Relaxed structures: KBH4

Films of KBH4 with (100) faces were cut to different thicknesses. Each has the bulk's composition, and bare surfaces. The in-plane lattice was held at the bulk's, and all atoms relaxed.

KBH4 (P42/nmc), relaxed in PBEsol (GPAW):
{"group": "P4_2/nmc", "origin": 2, "cell": {"a": 4.598, "c": 6.466}, "sites": [["B", "2b", 0.25, 0.75, 0.75], ["H", "8g", 0.0309, 0.75, 0.6401], ["K", "2a", 0.25, 0.75, 0.25]]}

KBH4 (P42/nmc), relaxed in SG4 (VASP):
{"group": "P4_2/nmc", "origin": 2, "cell": {"a": 4.672, "c": 6.572}, "sites": [["B", "2b", 0.25, 0.75, 0.75], ["H", "8g", 0.035, 0.75, 0.6421], ["K", "2a", 0.25, 0.75, 0.25]]}

The (100) surface of KBH4 (P42/nmc), 4.6 Å film, relaxed in HSE06 (our DFT code):
12
Lattice="4.7225 0 0 0 6.6266 0 0 0 17.3333" pbc="T T F"
H 0 0.858 6.662
H 1.003 5.939 7.42
H 3.719 5.939 7.42
B 0 0.004 7.534
K 0 3.348 7.744
H 0 0.547 8.647
H 2.361 2.766 8.687
K 2.361 6.592 9.589
B 2.361 3.309 9.799
H 1.358 4.001 9.914
H 3.365 4.001 9.914
H 2.361 2.455 10.671

The (100) surface of KBH4 (P42/nmc), 4.6 Å film, relaxed in PBEsol (GPAW):
12
Lattice="4.5978 0 0 0 6.4658 0 0 0 17.3333" pbc="T T F"
H 0 0.84 6.616
H 1.013 5.78 7.428
H 3.584 5.78 7.428
B 0 0.011 7.524
K 0 3.267 7.724
H 0 0.593 8.624
H 2.299 2.64 8.71
K 2.299 6.432 9.609
B 2.299 3.222 9.809
H 1.286 3.918 9.906
H 3.312 3.918 9.906
H 2.299 2.393 10.717

The (100) surface of KBH4 (P42/nmc), 4.6 Å film, relaxed in r2SCAN (our DFT code):
12
Lattice="4.678 0 0 0 6.5581 0 0 0 17.3333" pbc="T T F"
H 0 0.834 6.637
H 1.002 5.871 7.444
H 3.676 5.871 7.444
B 0 0.008 7.535
K 0 3.31 7.718
H 0 0.584 8.629
H 2.339 2.695 8.705
K 2.339 6.528 9.615
B 2.339 3.271 9.798
H 1.337 3.966 9.889
H 3.341 3.966 9.889
H 2.339 2.446 10.696

The (100) surface of KBH4 (P42/nmc), 4.6 Å film, relaxed in SG4 (VASP):
12
Lattice="4.6718 0 0 0 6.5717 0 0 0 17.3333" pbc="T T F"
H 0 0.842 6.632
H 1.009 5.881 7.42
H 3.663 5.881 7.42
B 0 0.004 7.526
K 0 3.319 7.744
H 0 0.569 8.631
H 2.336 2.716 8.703
K 2.336 6.538 9.59
B 2.336 3.282 9.807
H 1.327 3.976 9.914
H 3.345 3.976 9.914
H 2.336 2.444 10.701

The (100) surface of KBH4 (P42/nmc), 7.0 Å film, relaxed in HSE06 (our DFT code):
18
Lattice="4.7225 0 0 0 6.6266 0 0 0 19.6514" pbc="T T F"
H 0 0.747 6.534
B 0 -0.001 7.505
H 1.009 5.926 7.475
H 3.714 5.926 7.475
K 0 3.312 7.599
H 0 0.66 8.546
H 2.361 2.604 8.827
B 2.361 3.314 9.826
H 1.367 4.024 9.826
H 3.355 4.024 9.826
K 2.361 6.614 9.826
H 2.361 2.604 10.824
H 0 0.66 11.105
B 0 -0.001 12.146
K 0 3.312 12.052
H 1.009 5.926 12.177
H 3.714 5.926 12.177
H 0 0.747 13.118

The (100) surface of KBH4 (P42/nmc), 7.0 Å film, relaxed in PBEsol (GPAW):
18
Lattice="4.5978 0 0 0 6.4658 0 0 0 19.6514" pbc="T T F"
H 0 0.743 6.543
B 0 0 7.528
H 1.018 5.765 7.5
H 3.58 5.765 7.5
K 0 3.234 7.608
H 0 0.67 8.573
H 2.299 2.515 8.822
B 2.299 3.232 9.826
H 1.296 3.946 9.826
H 3.302 3.946 9.826
K 2.299 6.451 9.826
H 2.299 2.515 10.83
H 0 0.67 11.079
K 0 3.234 12.043
B 0 0 12.124
H 1.018 5.765 12.152
H 3.58 5.765 12.152
H 0 0.743 13.108

The (100) surface of KBH4 (P42/nmc), 7.0 Å film, relaxed in r2SCAN (our DFT code):
18
Lattice="4.678 0 0 0 6.5581 0 0 0 19.6514" pbc="T T F"
H 0 0.73 6.539
B 0 0 7.522
H 1.007 5.858 7.504
H 3.671 5.858 7.504
K 0 3.28 7.601
H 0 0.676 8.551
H 2.339 2.569 8.828
B 2.339 3.28 9.826
H 1.345 3.988 9.826
H 3.333 3.988 9.826
K 2.339 6.549 9.826
H 2.339 2.569 10.823
H 0 0.676 11.101
B 0 0 12.13
K 0 3.28 12.05
H 1.007 5.858 12.147
H 3.671 5.858 12.147
H 0 0.73 13.112

The (100) surface of KBH4 (P42/nmc), 7.0 Å film, relaxed in SG4 (VASP):
18
Lattice="4.6718 0 0 0 6.5717 0 0 0 19.6514" pbc="T T F"
H 0 0.741 6.536
H 1.014 5.871 7.487
H 3.658 5.871 7.487
B 0 6.571 7.517
K 0 3.285 7.606
H 0 0.666 8.56
H 2.336 2.573 8.825
B 2.336 3.287 9.826
H 1.338 4.001 9.826
H 3.334 4.001 9.826
K 2.336 6.558 9.826
H 2.336 2.573 10.827
H 0 0.666 11.091
K 0 3.285 12.045
B 0 6.571 12.134
H 1.014 5.871 12.164
H 3.658 5.871 12.164
H 0 0.741 13.115

The (100) surface of KBH4 (P42/nmc), 9.3 Å film, relaxed in HSE06 (our DFT code):
24
Lattice="4.7225 0 0 0 6.6266 0 0 0 21.9696" pbc="T T F"
H 0 0.826 6.548
H 1.007 5.972 7.431
H 3.716 5.972 7.431
B 0 0.044 7.489
K 0 3.367 7.621
H 0 0.668 8.554
H 2.361 2.712 8.725
K 2.361 0.015 9.703
B 2.361 3.336 9.785
H 1.363 4.041 9.846
H 3.359 4.041 9.846
H 2.361 2.55 10.719
H 0 0.764 11.251
H 0.998 5.899 12.124
H 3.724 5.899 12.124
B 0 6.604 12.185
K 0 3.298 12.266
H 0 0.601 13.244
H 2.361 2.646 13.416
K 2.361 6.573 14.349
B 2.361 3.27 14.48
H 1.355 3.968 14.538
H 3.368 3.968 14.538
H 2.361 2.488 15.422

The (100) surface of KBH4 (P42/nmc), 9.3 Å film, relaxed in PBEsol (GPAW):
24
Lattice="4.5978 0 0 0 6.4658 0 0 0 21.9696" pbc="T T F"
H 0 0.823 6.556
B 0 0.051 7.516
H 1.017 5.817 7.463
H 3.581 5.817 7.463
K 0 3.293 7.644
H 0 0.692 8.58
H 2.299 2.606 8.768
K 2.299 0.017 9.733
B 2.299 3.258 9.82
H 1.292 3.967 9.868
H 3.306 3.967 9.868
H 2.299 2.485 10.777
H 0 0.748 11.192
H 1.007 5.732 12.102
H 3.591 5.732 12.102
B 0 6.441 12.15
K 0 3.216 12.237
H 0 0.627 13.201
H 2.299 2.541 13.39
K 2.299 6.406 14.326
B 2.299 3.182 14.454
H 1.282 3.882 14.506
H 3.315 3.882 14.506
H 2.299 2.409 15.414

The (100) surface of KBH4 (P42/nmc), 9.3 Å film, relaxed in r2SCAN (our DFT code):
24
Lattice="4.678 0 0 0 6.5581 0 0 0 21.9696" pbc="T T F"
H 0 0.808 6.558
B 0 0.047 7.515
H 1.005 5.906 7.473
H 3.673 5.906 7.473
K 0 3.334 7.629
H 0 0.692 8.565
H 2.339 2.664 8.755
K 2.339 0.018 9.735
B 2.339 3.302 9.805
H 1.342 4.007 9.856
H 3.336 4.007 9.856
H 2.339 2.528 10.748
H 0 0.751 11.221
H 0.997 5.83 12.114
H 3.681 5.83 12.114
K 0 3.261 12.234
B 0 6.535 12.165
H 0 0.615 13.215
H 2.339 2.587 13.404
K 2.339 6.503 14.341
B 2.339 3.232 14.455
H 1.334 3.932 14.497
H 3.344 3.932 14.497
H 2.339 2.471 15.411

The (100) surface of KBH4 (P42/nmc), 9.3 Å film, relaxed in SG4 (VASP):
24
Lattice="4.6718 0 0 0 6.5717 0 0 0 21.9696" pbc="T T F"
H 0 0.823 6.547
H 1.012 5.92 7.443
H 3.659 5.92 7.443
B 0 0.047 7.5
K 0 3.343 7.636
H 0 0.68 8.564
H 2.336 2.671 8.747
K 2.336 0.017 9.711
B 2.336 3.311 9.801
H 1.333 4.019 9.855
H 3.338 4.019 9.855
H 2.336 2.533 10.749
H 0 0.753 11.22
H 1.003 5.839 12.114
H 3.669 5.839 12.114
B 0 6.546 12.169
K 0 3.269 12.259
H 0 0.615 13.223
H 2.336 2.606 13.405
K 2.336 6.514 14.333
B 2.336 3.239 14.47
H 1.324 3.938 14.527
H 3.348 3.938 14.527
H 2.336 2.463 15.423

The (100) surface of KBH4 (P42/nmc), 11.6 Å film, relaxed in HSE06 (our DFT code):
30
Lattice="4.7225 0 0 0 6.6266 0 0 0 24.2877" pbc="T T F"
H 0 0.778 6.518
H 1.007 5.938 7.425
H 3.715 5.938 7.425
B 0 0.01 7.472
K 0 3.329 7.587
H 0 0.65 8.527
H 2.361 2.658 8.731
K 2.361 6.614 9.722
B 2.361 3.311 9.771
H 1.365 4.018 9.812
H 3.358 4.018 9.812
H 2.361 2.549 10.727
H 0 0.689 11.143
K 0 3.287 12.144
H 1.003 5.906 12.144
H 3.72 5.906 12.144
B 0 6.61 12.144
H 0 0.689 13.145
H 2.361 2.549 13.561
B 2.361 3.311 14.517
H 1.365 4.018 14.476
H 3.358 4.018 14.476
K 2.361 6.614 14.566
H 2.361 2.658 15.557
H 0 0.65 15.761
K 0 3.329 16.701
B 0 0.01 16.816
H 1.007 5.938 16.862
H 3.715 5.938 16.862
H 0 0.778 17.77

The (100) surface of KBH4 (P42/nmc), 11.6 Å film, relaxed in PBEsol (GPAW):
30
Lattice="4.5978 0 0 0 6.4658 0 0 0 24.2877" pbc="T T F"
H 0 0.775 6.545
B 0 0.014 7.514
H 1.017 5.779 7.471
H 3.581 5.779 7.471
K 0 3.252 7.618
H 0 0.666 8.571
H 2.299 2.555 8.769
B 2.299 3.229 9.805
H 1.293 3.94 9.837
H 3.304 3.94 9.837
K 2.299 6.451 9.76
H 2.299 2.475 10.779
H 0 0.689 11.135
K 0 3.208 12.144
H 1.011 5.737 12.144
H 3.586 5.737 12.144
B 0 6.445 12.144
H 0 0.689 13.153
H 2.299 2.475 13.509
B 2.299 3.229 14.483
H 1.293 3.94 14.451
H 3.304 3.94 14.451
K 2.299 6.451 14.528
H 2.299 2.555 15.519
H 0 0.666 15.717
K 0 3.252 16.67
B 0 0.014 16.773
H 1.017 5.779 16.816
H 3.581 5.779 16.816
H 0 0.775 17.743

The (100) surface of KBH4 (P42/nmc), 11.6 Å film, relaxed in r2SCAN (our DFT code):
30
Lattice="4.678 0 0 0 6.5581 0 0 0 24.2877" pbc="T T F"
H 0 0.762 6.537
B 0 0.013 7.504
H 1.006 5.871 7.471
H 3.672 5.871 7.471
K 0 3.297 7.603
H 0 0.67 8.546
H 2.339 2.614 8.761
B 2.339 3.276 9.795
H 1.343 3.982 9.829
H 3.335 3.982 9.829
K 2.339 6.547 9.753
H 2.339 2.523 10.756
H 0 0.686 11.144
K 0 3.253 12.144
H 1.002 5.834 12.144
H 3.676 5.834 12.144
B 0 6.539 12.144
H 0 0.686 13.144
H 2.339 2.523 13.531
B 2.339 3.276 14.493
H 1.343 3.982 14.459
H 3.335 3.982 14.459
K 2.339 6.547 14.534
H 2.339 2.614 15.526
H 0 0.67 15.742
K 0 3.297 16.685
B 0 0.013 16.784
H 1.006 5.871 16.816
H 3.672 5.871 16.816
H 0 0.762 17.751

The (100) surface of KBH4 (P42/nmc), 11.6 Å film, relaxed in SG4 (VASP):
30
Lattice="4.6718 0 0 0 6.5717 0 0 0 24.2877" pbc="T T F"
H 0 0.774 6.526
H 1.013 5.884 7.443
H 3.659 5.884 7.443
B 0 0.012 7.49
K 0 3.304 7.603
H 0 0.658 8.546
H 2.336 2.618 8.748
K 2.336 6.558 9.735
B 2.336 3.284 9.784
H 1.335 3.994 9.82
H 3.337 3.994 9.82
H 2.336 2.527 10.751
H 0 0.688 11.138
K 0 3.259 12.144
H 1.008 5.845 12.144
H 3.664 5.845 12.144
B 0 6.552 12.144
H 0 0.688 13.15
H 2.336 2.527 13.537
B 2.336 3.284 14.503
H 1.335 3.994 14.467
H 3.337 3.994 14.467
K 2.336 6.558 14.552
H 2.336 2.618 15.54
H 0 0.658 15.742
K 0 3.304 16.685
B 0 0.012 16.798
H 1.013 5.884 16.845
H 3.659 5.884 16.845
H 0 0.774 17.762
